Relaxed structures: Mg3CdHg5Zn3S12

One point defect at a time was put into Mg3CdHg5Zn3S12: S vacancy (site 4 of 6); Hg vacancy (site 2 of 3). The perfect cell has 24 atoms. Its lattice was held, and the atoms relaxed.

A neutral S vacancy (site 4 of 6) in Mg3CdHg5Zn3S12 (P31m), 24-atom cell, relaxed in PBEsol (VASP):
23
Lattice="6.0227 -3.4772 0 0 -6.9544 0 0 0 -13.2078" pbc="T T T"
S 1.966 -5.821 -10.608
S 0 -2.273 -10.607
S 4.056 -2.344 -10.608
Zn 4.012 -6.958 -10.035
Zn 2.01 -3.48 -10.035
Zn 0 0 -9.83
S 4.028 -6.952 -7.639
S 1.995 -3.475 -7.639
S 0 -0.017 -7.468
Hg 2.061 -5.77 -6.611
Cd 0 -2.376 -6.619
Hg 3.961 -2.292 -6.611
S 0 -2.369 -4.051
S 3.971 -9.245 -4.018
S 2.052 -5.768 -4.018
Mg 0 -0.001 -3.668
Mg 4.021 -6.949 -3.113
Mg 2.002 -3.472 -3.113
S 4.017 -6.95 -0.677
S 2.006 -3.473 -0.677
Hg 4.506 -9.552 -0.031
Hg 1.517 -6.075 -0.031
Hg 0 -1.749 -0.024

A neutral Hg vacancy (site 2 of 3) in Mg3CdHg5Zn3S12 (P31m), 24-atom cell, spin-polarized, relaxed in PBEsol (VASP):
{"group": "P31m", "cell": {"a": 6.954, "c": 13.208}, "sites": [["Cd", "1a", 0, 0, 0.5052], ["Hg", "2b", "1/3", "2/3", 0.0086], ["Hg", "2b", "1/3", "2/3", 0.4958], ["Mg", "3c", 0, 0.3271, 0.2435], ["S", "1a", 0, 0, 0.3142], ["S", "1a", 0, 0, 0.7956], ["S", "2b", "1/3", "2/3", 0.3045], ["S", "2b", "1/3", "2/3", 0.8059], ["S", "3c", 0, 0.301, 0.0573], ["S", "3c", 0, 0.3357, 0.5762], ["Zn", "3c", 0, 0.3328, 0.7573]]}
